Relaxed structures: SrCu2O2

In SrCu2O2, a fraction x of the Sr atoms was replaced by Ba. Every composition used one cell of 10 atoms with 2 of these sites, and the atoms and the lattice relaxed.

BaSrCu4O4 (I-4m2), relaxed in PBE (VASP):
{"group": "I-4m2", "cell": {"a": 5.695, "c": 9.952}, "sites": [["Ba", "2d", 0, 0.5, 0.75], ["Cu", "8i", 0, 0.2537, 0.1344], ["O", "4e", 0, 0, 0.2521], ["O", "4f", 0, 0.5, 0.0129], ["Sr", "2b", 0, 0, 0.5]]}
